Trigonal Na11Ag3Mn2O9 from first principles

The starting structure is that of Na14Mn2O9 (P3), with the Na on one of its sites replaced by Ag.

Method
VASP relaxed the atoms and the lattice in PBE+U, with PBE PAW potentials (O, Na_pv, Mn_pv, Ag), a 520 eV cutoff, Gaussian smearing of 0.05 eV, U = 3.9 eV on Mn d and 4×4×3 k-points along the computed cell's own vectors. r2SCAN was run once at that geometry, with no U, from the same starting spins. The spins are collinear and spin–orbit coupling is left out, so no moment has an orbital part. An atom's moment is the part within a sphere round it, so the atoms' moments needn't add up to the cell's. In a test, such moments on V to Ni lay typically 0.2 to 0.4 μB from measured ordered moments. In a test, a search of spin orders like the one below ended with antiparallel spins for three in four known antiferromagnets, and with parallel ones for seven in eight ferromagnets.

Computing times, on virtual CPUs of a shared server
Method | k-points | Work | Runs | Total CPU time
PBE+U (VASP) | 4×4×3 | 1 cell of 25 atoms, relaxed | 3 | 72 min
r2SCAN (VASP) | 4×4×3 | 1 cell of 25 atoms, fixed geometry | 1 | 48 min
A total includes any relaxation, mostly from another method's geometry, and further runs for band edges, spin states, other properties or references, whose cells and meshes can differ.

The PBE+U formation energy is against the pure elements, each relaxed by the same method but with no U on Mn. It includes the fitted corrections of Wang et al. (2021) that the Materials Project uses: −0.687 eV for each O and −1.668 eV for each Mn. In a test on known compounds, such values lay typically 0.05 eV per atom from measured enthalpies, and over 0.18 in one case of ten. It doesn't show whether the crystal is stable against other compounds.

Structure
The crystal is trigonal, P3 (No. 143), with a = 6.794 Å, c = 9.379 Å. These and the sites are of the conventional cell, and the computed one has 25 atoms.

Element | Site | Position | Spin moment in PBE+U (μB) | Spin moment in r2SCAN (μB)
O | 1b | 1/3, 2/3, 0.0399 | 0.02 | 0.05
O | 1c | 2/3, 1/3, 0.9587 | 0.03 | 0.06
O | 1a | 0, 0, 0.9957 | 0.00 | 0.00
O | 3d | 0.3580, 0.2987, 0.6624 | 0.03 | 0.06
O | 3d | 0.0509, 0.3564, 0.3321 | 0.03 | 0.06
Na | 1a | 0, 0, 0.2497 | 0.00 | 0.00
Na | 1a | 0, 0, 0.7379 | 0.00 | 0.00
Na | 3d | 0.3731, 0.3009, 0.4099 | 0.00 | 0.00
Na | 3d | 0.3630, 0.0408, 0.0886 | 0.00 | 0.00
Na | 3d | 0.3123, 0.3624, 0.9068 | 0.00 | 0.00
Mn | 1b | 1/3, 2/3, 0.2665 | 4.51 | 4.36
Mn | 1c | 2/3, 1/3, 0.7398 | 4.50 | 4.36
Ag | 3d | 0.1036, 0.4206, 0.6041 | 0.02 | 0.02

Results
Property | Method and value
Net spin moment of the 25-atom cell | PBE+U gives 10.00 μB, r2SCAN gives 9.97 μB
Formation energy | PBE+U gives −1.332 eV/atom
Volume | PBE+U gives 15.00 Å³ per atom

In PBE+U the state given has parallel spins, and a gap at the computed k-points. Its spins started with sizes of 5 μB on Mn. The crystal was first relaxed from a start with parallel spins, and one other pattern of signs was then tried at that geometry. The first state is the one given. The other had antiparallel spins that cancel, and lay within 1 meV per atom of Mn of it, above or below. So small a difference leaves the true order open. The relaxation kept the symmetry of the atoms and their starting spins. Any distortions of under 0.02 Å were then averaged out.